Relaxed structures: ZrTiO4

Films of ZrTiO4 with (001) faces were cut to different thicknesses. Each has the bulk's composition, and bare surfaces. Indices refer to the conventional cell of the ordered crystal (P21). The in-plane lattice was held at the bulk's, and all atoms relaxed.

ZrTiO4 (P21), relaxed in r2SCAN (VASP):
{"group": "P2_1", "cell": {"a": 4.984, "b": 5.069, "c": 5.158, "beta": 99.11}, "sites": [["O", "2a", 0.0582, 0.3193, 0.0811], ["O", "2a", 0.09, 0.1462, 0.6012], ["O", "2a", 0.442, 0.7681, 0.2154], ["O", "2a", 0.451, 0.7482, 0.7386], ["Ti", "2a", 0.2739, 0.055, 0.9631], ["Zr", "2a", 0.2799, 0.4633, 0.4595]]}

The (001) surface of ZrTiO4 (P21), 5.1 Å film, relaxed in r2SCAN (VASP):
12
Lattice="4.9871 0 0 0 5.0617 0 0 0 17.7353" pbc="T T F"
O 4.958 4.617 6.669
Zr 1.826 0.058 6.933
O 3.275 1.256 7.736
O 2.758 3.644 7.684
O 1.044 0.762 8.621
Ti 4.333 4.848 8.567
O 0.645 3.293 9.114
Ti 2.343 2.318 9.168
O 3.401 3.787 9.999
O 3.918 1.113 10.051
Zr 4.85 2.589 10.802
O 1.718 2.086 11.067

The (001) surface of ZrTiO4 (P21), 10.3 Å film, relaxed in r2SCAN (VASP):
24
Lattice="4.9871 0 0 0 5.0617 0 0 0 22.8809" pbc="T T F"
O 0.015 4.567 6.745
Zr 1.88 0.087 6.948
O 3.25 1.356 7.654
O 2.801 3.738 7.842
O 1.023 0.888 8.56
Ti 4.426 4.763 8.64
Ti 2.323 2.272 9.123
O 0.592 3.407 9.262
O 3.816 1.11 10.023
O 3.287 3.74 10.218
O 1.644 1.769 10.952
Zr 4.833 2.671 11.218
Zr 2.688 0.14 11.663
O 0.889 4.3 11.929
O 4.234 1.209 12.663
O 3.704 3.641 12.858
O 1.941 0.876 13.619
Ti 0.21 4.803 13.758
Ti 3.094 2.232 14.241
O 1.51 3.419 14.321
O 4.719 1.208 15.039
O 4.27 3.887 15.227
Zr 0.653 2.618 15.933
O 2.518 2.037 16.136

The (001) surface of ZrTiO4 (P21), 15.4 Å film, relaxed in r2SCAN (VASP):
36
Lattice="4.9871 0 0 0 5.0617 0 0 0 28.0265" pbc="T T F"
O 0.031 4.582 6.767
Zr 1.896 0.106 6.97
O 3.26 1.382 7.673
O 2.817 3.763 7.877
O 1.034 0.911 8.577
Ti 4.445 4.776 8.664
Ti 2.336 2.287 9.147
O 0.607 3.429 9.291
O 3.83 1.118 10.044
O 3.298 3.741 10.256
O 1.647 1.77 10.967
Zr 4.843 2.682 11.255
Zr 2.705 0.153 11.683
O 0.903 4.299 11.973
O 4.213 1.25 12.691
O 3.716 3.676 12.912
O 1.916 0.875 13.608
Ti 0.289 4.755 13.824
Ti 3.089 2.224 14.202
O 1.461 3.406 14.419
O 4.649 1.145 15.115
O 4.152 3.781 15.336
O 2.474 1.768 16.053
Zr 0.673 2.684 16.344
Zr 3.522 0.151 16.772
O 1.731 4.301 17.059
O 0.079 1.21 17.771
O 4.535 3.649 17.983
O 2.771 0.898 18.736
Ti 1.042 4.818 18.88
Ti 3.92 2.245 19.363
O 2.344 3.441 19.45
O 0.561 1.233 20.149
O 0.118 3.912 20.354
Zr 1.482 2.636 21.056
O 3.347 2.052 21.259
